Relaxed structures: Be5Zr

In Be5Zr, a fraction x of the Zr atoms was replaced by Hf. Every composition used one cell of 12 atoms with 2 of these sites, and the atoms and the lattice relaxed.

Be5Zr (P6/mmm), relaxed in PBE (our DFT code):
{"group": "P6/mmm", "cell": {"a": 4.563, "c": 3.456}, "sites": [["Be", "2c", "1/3", "2/3", 0], ["Be", "3g", 0, 0.5, 0.5], ["Zr", "1a", 0, 0, 0]]}

Be10HfZr (P6/mmm), relaxed in LDA (Quantum ESPRESSO):
{"group": "P6/mmm", "cell": {"a": 4.471, "c": 6.789}, "sites": [["Be", "2c", "1/3", "2/3", 0], ["Be", "2d", "1/3", "2/3", 0.5], ["Be", "6i", 0, 0.5, 0.2486], ["Hf", "1a", 0, 0, 0], ["Zr", "1b", 0, 0, 0.5]]}

Be5Hf (P6/mmm), relaxed in PBE (our DFT code):
{"group": "P6/mmm", "cell": {"a": 4.525, "c": 3.438}, "sites": [["Be", "2c", "1/3", "2/3", 0], ["Be", "3g", 0, 0.5, 0.5], ["Hf", "1a", 0, 0, 0]]}
